Relaxed structures: Pb3S2Se

The amount of Bi in Pb3S2Se was varied, by putting it in place of one Pb atom (next to 3 S and 3 Se) in cells of 36, 24 and 12 atoms. In each cell the atoms and the lattice relaxed.

Pb3S2Se (C2/m), relaxed in PBEsol:
{"group": "C2/m", "cell": {"a": 18.398, "b": 4.221, "c": 8.442, "beta": 103.26}, "sites": [["Pb", "4i", 0.0021, 0, 0.252], ["Pb", "4i", 0.1639, 0.5, 0.0893], ["Pb", "4i", 0.1661, 0.5, 0.5764], ["S", "2b", 0, 0.5, 0], ["S", "2d", 0, 0.5, 0.5], ["S", "4i", 0.1678, 0, 0.3344], ["Se", "4i", 0.1661, 0, 0.8333]]}

Bi substituting for Pb (next to 3 S and 3 Se) in Pb3S2Se (C2/m), 5.56% Bi, relaxed in PBEsol:
36
Lattice="1.9374 -4.1891 -8.232 7.2404 -2.1157 8.237 -9.1911 -6.3242 0.0235" pbc="T T T"
Pb -4.418 -8.403 -7.487
Pb 1.473 -4.187 -6.147
S -4.799 -10.597 -5.518
Pb -1.929 -6.309 -4.733
S -8.214 -8.415 -4.089
S 0.954 -6.296 -4.103
Pb -5.318 -8.416 -3.474
Pb 3.86 -6.306 -3.478
S -2.433 -8.417 -2.733
S -2.451 -4.201 -2.746
Pb 0.432 -8.414 -2.052
Pb 0.432 -4.214 -2.078
Se 3.4 -8.417 -1.346
Se -5.818 -6.367 -1.349
Se 3.349 -4.145 -1.315
Pb -2.837 -10.532 -0.712
Pb -2.826 -6.308 -0.721
S -0.015 -10.516 0.021
S 0 -6.317 0.02
S 0.096 -2.11 0.047
Pb 2.83 -6.322 0.747
Bi 2.835 -2.103 0.733
Se -3.46 -8.423 1.378
Se 5.804 -6.314 1.385
Se -3.387 -4.215 1.385
Pb -0.459 -8.429 2.09
Pb -0.471 -4.223 2.09
S 2.435 -4.13 2.733
S 2.383 -8.423 2.762
Pb -3.865 -6.323 3.518
Pb 5.327 -4.213 3.506
S -0.971 -6.335 4.147
Pb 1.922 -6.324 4.759
S 4.796 -2.113 5.486
Pb -1.516 -8.426 6.169
Pb 4.401 -4.22 7.514

Bi substituting for Pb (next to 3 S and 3 Se) in Pb3S2Se (C2/m), 8.33% Bi, relaxed in PBEsol:
24
Lattice="-0.0618 8.418 -0.0012 -1.9535 -4.196 8.2001 9.2563 -2.1719 -0.0433" pbc="T T T"
S 0.078 2.105 0.044
S -0.043 6.31 0.008
Bi 2.839 2.083 0.716
Pb 2.8 6.295 0.716
Se 5.753 2.059 1.315
Se 5.784 6.273 1.33
Pb -0.483 -0.001 2.072
Pb -0.516 4.221 2.066
S 2.452 0.062 2.686
S 2.375 4.108 2.667
Pb 5.358 -0.042 3.447
Pb 5.318 4.173 3.449
S -0.986 2.105 4.118
S 8.2 4.146 4.064
Pb 1.935 -2.119 4.71
Pb 1.916 2.091 4.705
S 4.796 -2.137 5.416
S 4.815 2.068 5.431
Pb 7.71 -2.156 6.086
Pb 7.695 2.04 6.081
Se 1.476 -4.161 6.862
Se 1.395 -0.069 6.851
Pb 4.465 -4.246 7.436
Pb 4.426 -0.03 7.43

Bi substituting for Pb (next to 3 S and 3 Se) in Pb3S2Se (C2/m), 16.7% Bi, relaxed in PBEsol:
12
Lattice="0.0141 4.3594 0.0044 1.8775 -0.0021 -7.969 -9.1328 -2.2102 -0.051" pbc="T T T"
S -7.159 -0.047 -7.985
Bi -4.432 -0.02 -7.278
Se -1.547 -0.006 -6.669
Pb -7.685 2.147 -5.997
S -4.824 2.163 -5.438
Pb -1.933 2.172 -4.593
S 0.941 2.163 -3.974
Pb -5.296 -0.02 -3.418
S -2.437 -0.003 -2.673
Pb 0.427 -0.004 -2.02
Se -5.758 2.164 -1.307
Pb -2.807 2.172 -0.728
